Relaxed structures: SnPbSi3Ge5

In SnPbSi3Ge5, every Sn atom was replaced by Zr, Hf or Ta. Each began in the structure of SnPbSi3Ge5, and the atoms and the lattice relaxed within its symmetry.

SnPbSi3Ge5 (P1), relaxed in PBEsol (GPAW):
10
Lattice="6.4532 -2.9024 -0.0163 6.4531 2.902 -0.0165 -6.4695 0 6.5054" pbc="T T T"
Pb 4.557 1.16 0.664
Ge 8.914 -0.261 1.432
Si 0.64 1.164 2.014
Ge 5.192 -0.441 2.742
Si 3.211 -1.755 3.247
Ge 1.254 -0.403 3.767
Si 5.813 1.16 4.454
Ge -2.522 -0.334 5.016
Sn 1.87 1.163 5.803
Ge -6.434 -0.003 6.494

SnPbSi3Ge5 (P1), relaxed in LDA (CP2K):
10
Lattice="6.36 -2.8568 -0.0127 6.3598 2.8566 -0.013 -6.3727 -0.0002 6.4014" pbc="T T T"
Pb 4.486 1.143 0.655
Ge 8.795 -0.265 1.41
Si 0.629 1.144 1.978
Ge 5.116 -0.421 2.688
Si 3.168 -1.726 3.195
Ge 1.238 -0.394 3.714
Si 5.729 1.142 4.395
Ge -2.481 -0.318 4.948
Sn 1.855 1.145 5.716
Ge 0.013 2.833 6.38

ZrPbSi3Ge5 (P1), relaxed in LDA (CP2K):
10
Lattice="6.5419 -3.3881 0.8481 5.9524 2.0436 0.6662 -5.4478 0.4723 5.4506" pbc="T T T"
Zr 7.022 -0.52 0.876
Pb 4.254 0.285 1.194
Ge 9.507 -0.773 1.845
Si 1.054 1.045 1.943
Si 3.729 -2.051 3.431
Ge 5.796 -0.842 3.512
Ge 1.98 -0.36 3.645
Si -0.147 -1.467 4.794
Ge 3.304 1.582 4.856
Ge 1.604 -2.854 6.05
